Relaxed structures: Ta5Ru

Films of Ta5Ru with (110) faces were cut to different thicknesses. Each has the bulk's composition, and bare surfaces. The in-plane lattice was held at the bulk's, and all atoms relaxed.

Ta5Ru (P4/mmm), relaxed in r2SCAN:
{"group": "P4/mmm", "cell": {"a": 3.221, "c": 9.941}, "sites": [["Ru", "1d", 0.5, 0.5, 0.5], ["Ta", "1a", 0, 0, 0], ["Ta", "2g", 0, 0, 0.3414], ["Ta", "2h", 0.5, 0.5, 0.1698]]}

Ta5Ru (P4/mmm), relaxed in PBEsol:
{"group": "P4/mmm", "cell": {"a": 3.206, "c": 9.833}, "sites": [["Ru", "1d", 0.5, 0.5, 0.5], ["Ta", "1a", 0, 0, 0], ["Ta", "2g", 0, 0, 0.3411], ["Ta", "2h", 0.5, 0.5, 0.1694]]}

The (110) surface of Ta5Ru (P4/mmm), 4.5 Å film, relaxed in r2SCAN:
12
Lattice="9.9408 0 0 0 4.5547 0 0 0 15.2674" pbc="T T F"
Ta 0 2.277 6.514
Ta 3.435 2.277 6.523
Ta 6.506 2.277 6.523
Ta 1.69 0 6.65
Ta 8.25 0 6.65
Ru 4.97 0 6.728
Ru 4.97 2.277 8.54
Ta 1.69 2.277 8.618
Ta 8.25 2.277 8.618
Ta 3.435 0 8.744
Ta 6.506 0 8.744
Ta 0 0 8.753

The (110) surface of Ta5Ru (P4/mmm), 4.5 Å film, relaxed in PBEsol:
12
Lattice="9.8331 0 0 0 4.5346 0 0 0 15.2674" pbc="T T F"
Ta 3.383 2.267 6.543
Ta 6.451 2.267 6.543
Ta 1.673 0 6.609
Ta 8.161 0 6.609
Ta 0 2.267 6.555
Ru 4.917 0 6.722
Ru 4.917 2.267 8.545
Ta 0 0 8.712
Ta 3.383 0 8.725
Ta 6.451 0 8.725
Ta 1.673 2.267 8.658
Ta 8.161 2.267 8.658

The (110) surface of Ta5Ru (P4/mmm), 6.8 Å film, relaxed in r2SCAN:
18
Lattice="9.9408 0 0 0 4.5547 0 0 0 17.5348" pbc="T T F"
Ta 1.643 0 6.496
Ta 8.298 0 6.496
Ta 0 2.277 6.468
Ta 3.416 2.277 6.563
Ta 6.525 2.277 6.563
Ru 4.97 0 6.738
Ta 0 0 8.767
Ta 3.367 0 8.767
Ta 6.574 0 8.767
Ta 1.666 2.277 8.767
Ru 4.97 2.277 8.767
Ta 8.275 2.277 8.767
Ru 4.97 0 10.797
Ta 1.643 0 11.039
Ta 8.298 0 11.039
Ta 3.416 2.277 10.972
Ta 6.525 2.277 10.972
Ta 0 2.277 11.067

The (110) surface of Ta5Ru (P4/mmm), 6.8 Å film, relaxed in PBEsol:
18
Lattice="9.8331 0 0 0 4.5346 0 0 0 17.5348" pbc="T T F"
Ta 1.629 0 6.504
Ta 8.204 0 6.504
Ta 0 2.267 6.486
Ta 3.373 2.267 6.57
Ta 6.46 2.267 6.57
Ru 4.917 0 6.743
Ta 0 0 8.767
Ta 3.326 0 8.767
Ta 6.507 0 8.767
Ta 1.651 2.267 8.767
Ru 4.917 2.267 8.767
Ta 8.182 2.267 8.767
Ru 4.917 0 10.792
Ta 1.629 0 11.031
Ta 8.204 0 11.031
Ta 0 2.267 11.049
Ta 3.373 2.267 10.965
Ta 6.46 2.267 10.965

The (110) surface of Ta5Ru (P4/mmm), 9.1 Å film, relaxed in r2SCAN:
24
Lattice="9.9408 0 0 0 4.5547 0 0 0 19.8023" pbc="T T F"
Ta 1.689 0 6.548
Ta 8.252 0 6.548
Ta 0 2.277 6.49
Ta 3.431 2.277 6.55
Ta 6.51 2.277 6.55
Ru 4.97 0 6.754
Ta 1.665 2.277 8.735
Ta 8.276 2.277 8.735
Ta 0 0 8.75
Ta 3.377 0 8.77
Ta 6.564 0 8.77
Ru 4.97 2.277 8.773
Ru 4.97 0 11.029
Ta 3.377 2.277 11.033
Ta 6.564 2.277 11.033
Ta 1.665 0 11.067
Ta 8.276 0 11.067
Ta 0 2.277 11.052
Ru 4.97 2.277 13.049
Ta 0 0 13.312
Ta 3.431 0 13.252
Ta 6.51 0 13.252
Ta 1.689 2.277 13.254
Ta 8.252 2.277 13.254

The (110) surface of Ta5Ru (P4/mmm), 9.1 Å film, relaxed in PBEsol:
24
Lattice="9.8331 0 0 0 4.5346 0 0 0 19.8023" pbc="T T F"
Ta 1.668 0 6.548
Ta 8.165 0 6.548
Ta 0 2.267 6.508
Ta 3.388 2.267 6.563
Ta 6.445 2.267 6.563
Ru 4.917 0 6.756
Ta 1.645 2.267 8.743
Ta 8.188 2.267 8.743
Ta 0 0 8.754
Ta 3.336 0 8.774
Ta 6.497 0 8.774
Ru 4.917 2.267 8.779
Ru 4.917 0 11.023
Ta 0 2.267 11.048
Ta 3.336 2.267 11.028
Ta 6.497 2.267 11.028
Ta 1.645 0 11.059
Ta 8.188 0 11.059
Ru 4.917 2.267 13.046
Ta 3.388 0 13.24
Ta 6.445 0 13.24
Ta 0 0 13.294
Ta 1.668 2.267 13.255
Ta 8.165 2.267 13.255

The (110) surface of Ta5Ru (P4/mmm), 11.3 Å film, relaxed in r2SCAN:
30
Lattice="9.9408 0 0 0 4.5547 0 0 0 22.0697" pbc="T T F"
Ta 1.692 0 6.517
Ta 8.249 0 6.517
Ta 0 2.277 6.468
Ta 3.427 2.277 6.554
Ta 6.514 2.277 6.554
Ru 4.97 0 6.752
Ta 0 0 8.735
Ta 1.672 2.277 8.728
Ta 8.269 2.277 8.728
Ta 3.386 0 8.77
Ta 6.555 0 8.77
Ru 4.97 2.277 8.797
Ta 1.653 0 11.035
Ru 4.97 0 11.035
Ta 8.288 0 11.035
Ta 0 2.277 11.035
Ta 3.378 2.277 11.035
Ta 6.563 2.277 11.035
Ta 0 0 13.335
Ta 3.386 0 13.299
Ta 6.555 0 13.299
Ta 1.672 2.277 13.341
Ru 4.97 2.277 13.273
Ta 8.269 2.277 13.341
Ru 4.97 0 15.318
Ta 3.427 2.277 15.515
Ta 6.514 2.277 15.515
Ta 1.692 0 15.552
Ta 8.249 0 15.552
Ta 0 2.277 15.602

The (110) surface of Ta5Ru (P4/mmm), 11.3 Å film, relaxed in PBEsol:
30
Lattice="9.8331 0 0 0 4.5346 0 0 0 22.0697" pbc="T T F"
Ta 1.671 0 6.534
Ta 8.162 0 6.534
Ta 0 2.267 6.493
Ta 3.384 2.267 6.574
Ta 6.449 2.267 6.574
Ru 4.917 0 6.757
Ta 0 0 8.745
Ta 1.654 2.267 8.742
Ta 8.179 2.267 8.742
Ta 3.346 0 8.78
Ta 6.487 0 8.78
Ru 4.917 2.267 8.806
Ta 1.636 0 11.035
Ru 4.917 0 11.035
Ta 8.198 0 11.035
Ta 0 2.267 11.035
Ta 3.339 2.267 11.035
Ta 6.494 2.267 11.035
Ta 0 0 13.325
Ta 3.346 0 13.289
Ta 6.487 0 13.289
Ta 1.654 2.267 13.327
Ru 4.917 2.267 13.264
Ta 8.179 2.267 13.327
Ru 4.917 0 15.312
Ta 1.671 0 15.536
Ta 8.162 0 15.536
Ta 3.384 2.267 15.495
Ta 6.449 2.267 15.495
Ta 0 2.267 15.577
